Monoclinic Ge5S4Se6 from first principles

This crystal was modelled from Hf5S4Se6 (C2/m; itself made from HfSe2 by substitution) by replacing Hf by Ge.

How was it computed?
The geometry is from r2SCAN+D3(BJ) (VASP, 500 eV cutoff) under symmetry constraints. Single-point runs followed with the hybrid HSE06+D3(BJ) (VASP). Values from rev-vdW-DF2 (VASP) follow a separate relaxation.

Computing times, on virtual CPUs of a shared Intel Xeon server
Method | k-points | One run
r2SCAN+D3(BJ) (VASP) | 8×8×2 | 4.8 min on 12 CPUs
rev-vdW-DF2 (VASP) | 8×8×2 | 2.1 min on 16 CPUs
HSE06+D3(BJ) (VASP) | 5×5×1 | 20 min on 16 CPUs
One run is the wall time to compute the 15-atom cell from scratch, at fixed geometry with those k-points, plus any analysis of its bands, orbitals and charges, which differs between methods.

The formation energy's elemental references include the S8 molecule.

Where are the atoms?
The crystal is monoclinic (C2/m). Its primitive cell in extended XYZ format, in Å:
15
Lattice="0 -3.5252 0 -6.7711 1.7626 -0.0289 0.1315 0 -13.5826" pbc="T T T"
S -5.901 0 -12.081
S -4.758 0 -6.967
S -1.882 -1.763 -6.645
S -0.739 -1.763 -1.53
Se -4.521 -1.763 -1.141
Se -2.119 0 -12.47
Se -3.523 -1.763 -9.731
Se -0.375 0 -9.274
Se -6.265 -1.763 -4.338
Se -3.117 0 -3.881
Ge 0 0 0
Ge -1.223 -1.763 -10.876
Ge -2.666 0 -8.132
Ge -3.974 -1.763 -5.48
Ge -5.417 0 -2.735

What does the calculation predict?
Property | r2SCAN+D3(BJ) | HSE06+D3(BJ) | rev-vdW-DF2
Band gap (eV) | 0.21 | 0.62 | 0.00
Formation energy (eV/atom) | −0.235 | n/a | −0.200
Volume per atom (Å³) | 21.62 | n/a | 21.74

The r2SCAN+D3(BJ) gap is so narrow that the bands may be crossed or inverted.